Relaxed structures: Ba2CaMgCd2Sb2As2

Superlattices of Ba2CaMgCd2Sb2As2 and Sr2CaMgCd2Sb2As2 were built with (001) interfaces. Each has n planes of Ba and then n of Sr, and n was varied. Indices refer to the conventional cell of the ordered crystal (Cm). Each stands free: its atoms and lattice relaxed, so the two kinds of layer share one in-plane lattice. The two pure crystals are given unstrained, in the same structure.

BaSrCaMgCd2Sb2As2 (Cm), 1 + 1 superlattice, relaxed in PBEsol (VASP):
{"group": "Cm", "cell": {"a": 18.026, "b": 4.437, "c": 6.974, "beta": 90.3}, "sites": [["As", "2a", 0.0556, 0.5, 0.4429], ["As", "2a", 0.4488, 0, 0.9683], ["Ba", "2a", 0.3119, 0.5, 0.982], ["Ca", "2a", 0.4806, 0.5, 0.6729], ["Cd", "2a", 0.0953, 0.5, 0.8266], ["Cd", "2a", 0.4059, 0, 0.3453], ["Mg", "2a", 0.0241, 0, 0.1629], ["Sb", "2a", 0.1679, 0, 0.972], ["Sb", "2a", 0.3243, 0.5, 0.4784], ["Sr", "2a", 0.1855, 0, 0.4667]]}

BaSrCaMgCd2Sb2As2 (Cm), 1 + 1 superlattice, relaxed in r2SCAN (VASP):
{"group": "Cm", "cell": {"a": 18.28, "b": 4.472, "c": 7.081, "beta": 90.33}, "sites": [["As", "2a", 0.055, 0.5, 0.4468], ["As", "2a", 0.4502, 0, 0.9729], ["Ba", "2a", 0.3116, 0.5, 0.9791], ["Ca", "2a", 0.48, 0.5, 0.6738], ["Cd", "2a", 0.0951, 0.5, 0.8264], ["Cd", "2a", 0.4064, 0, 0.3453], ["Mg", "2a", 0.0253, 0, 0.1614], ["Sb", "2a", 0.1663, 0, 0.9717], ["Sb", "2a", 0.3249, 0.5, 0.4754], ["Sr", "2a", 0.1853, 0, 0.4652]]}

BaSrCaMgCd2Sb2As2 (Cm), 2 + 2 superlattice, relaxed in HSE06 (VASP):
{"group": "Cm", "cell": {"a": 18.276, "b": 4.483, "c": 14.104, "beta": 90.48}, "sites": [["As", "2a", 0.051, 0.5, 0.0145], ["As", "2a", 0.0525, 0.5, 0.5153], ["As", "2a", 0.4459, 0, 0.7753], ["As", "2a", 0.4467, 0, 0.2781], ["Ba", "2a", 0.1887, 0, 0.0118], ["Ba", "2a", 0.3119, 0.5, 0.7645], ["Ca", "2a", 0.0196, 0, 0.6617], ["Ca", "2a", 0.0213, 0, 0.1647], ["Cd", "2a", 0.0921, 0.5, 0.8263], ["Cd", "2a", 0.0955, 0.5, 0.3297], ["Cd", "2a", 0.4045, 0, 0.5818], ["Cd", "2a", 0.4061, 0, 0.0879], ["Mg", "2a", 0.4746, 0.5, 0.4172], ["Mg", "2a", 0.4755, 0.5, 0.9193], ["Sb", "2a", 0.1712, 0, 0.761], ["Sb", "2a", 0.1767, 0, 0.2673], ["Sb", "2a", 0.3305, 0.5, 0.5097], ["Sb", "2a", 0.3345, 0.5, 0.0172], ["Sr", "2a", 0.1865, 0, 0.5103], ["Sr", "2a", 0.3148, 0.5, 0.2685]]}

BaSrCaMgCd2Sb2As2 (Cm), 2 + 2 superlattice, relaxed in PBEsol (VASP):
{"group": "Cm", "cell": {"a": 18.037, "b": 4.445, "c": 13.916, "beta": 90.56}, "sites": [["As", "2a", 0.052, 0.5, 0.0166], ["As", "2a", 0.0536, 0.5, 0.5177], ["As", "2a", 0.4453, 0, 0.7775], ["As", "2a", 0.4463, 0, 0.2797], ["Ba", "2a", 0.1883, 0, 0.0105], ["Ba", "2a", 0.3117, 0.5, 0.7631], ["Ca", "2a", 0.0187, 0, 0.6621], ["Ca", "2a", 0.0207, 0, 0.1649], ["Cd", "2a", 0.0926, 0.5, 0.8268], ["Cd", "2a", 0.0957, 0.5, 0.3299], ["Cd", "2a", 0.4042, 0, 0.5825], ["Cd", "2a", 0.406, 0, 0.0882], ["Mg", "2a", 0.4759, 0.5, 0.4169], ["Mg", "2a", 0.4765, 0.5, 0.9183], ["Sb", "2a", 0.1717, 0, 0.7598], ["Sb", "2a", 0.1772, 0, 0.266], ["Sb", "2a", 0.3293, 0.5, 0.5089], ["Sb", "2a", 0.3332, 0.5, 0.0166], ["Sr", "2a", 0.1863, 0, 0.5091], ["Sr", "2a", 0.3148, 0.5, 0.2669]]}

BaSrCaMgCd2Sb2As2 (Cm), 2 + 2 superlattice, relaxed in r2SCAN (VASP):
{"group": "Cm", "cell": {"a": 18.299, "b": 4.479, "c": 14.127, "beta": 90.51}, "sites": [["As", "2a", 0.0508, 0.5, 0.0145], ["As", "2a", 0.0525, 0.5, 0.5152], ["As", "2a", 0.4462, 0, 0.7754], ["As", "2a", 0.4469, 0, 0.2782], ["Ba", "2a", 0.1887, 0, 0.0116], ["Ba", "2a", 0.3118, 0.5, 0.7641], ["Ca", "2a", 0.0194, 0, 0.6615], ["Ca", "2a", 0.0213, 0, 0.1646], ["Cd", "2a", 0.0919, 0.5, 0.8266], ["Cd", "2a", 0.0952, 0.5, 0.3298], ["Cd", "2a", 0.4047, 0, 0.5824], ["Cd", "2a", 0.4065, 0, 0.0887], ["Mg", "2a", 0.4746, 0.5, 0.4172], ["Mg", "2a", 0.4756, 0.5, 0.9193], ["Sb", "2a", 0.1708, 0, 0.7606], ["Sb", "2a", 0.1766, 0, 0.2672], ["Sb", "2a", 0.3306, 0.5, 0.5096], ["Sb", "2a", 0.3348, 0.5, 0.0175], ["Sr", "2a", 0.1865, 0, 0.5099], ["Sr", "2a", 0.3148, 0.5, 0.268]]}

Sr2CaMgCd2Sb2As2 (Cm), relaxed in PBEsol (VASP):
{"group": "Cm", "cell": {"a": 17.732, "b": 4.419, "c": 6.893, "beta": 90.51}, "sites": [["As", "2a", 0.0542, 0.5, 0.0358], ["As", "2a", 0.4445, 0, 0.5587], ["Ca", "2a", 0.02, 0, 0.327], ["Cd", "2a", 0.096, 0.5, 0.6565], ["Cd", "2a", 0.403, 0, 0.172], ["Mg", "2a", 0.4757, 0.5, 0.8355], ["Sb", "2a", 0.1777, 0, 0.522], ["Sb", "2a", 0.3279, 0.5, 0.0244], ["Sr", "2a", 0.1874, 0, 0.0181], ["Sr", "2a", 0.3136, 0.5, 0.532]]}

Sr2CaMgCd2Sb2As2 (Cm), relaxed in r2SCAN (VASP):
{"group": "Cm", "cell": {"a": 17.97, "b": 4.449, "c": 6.996, "beta": 90.51}, "sites": [["As", "2a", 0.0532, 0.5, 0.0312], ["As", "2a", 0.4451, 0, 0.5554], ["Ca", "2a", 0.0208, 0, 0.3259], ["Cd", "2a", 0.0956, 0.5, 0.6567], ["Cd", "2a", 0.4033, 0, 0.1726], ["Mg", "2a", 0.4744, 0.5, 0.836], ["Sb", "2a", 0.1771, 0, 0.5248], ["Sb", "2a", 0.3292, 0.5, 0.0255], ["Sr", "2a", 0.1877, 0, 0.0202], ["Sr", "2a", 0.3136, 0.5, 0.5337]]}
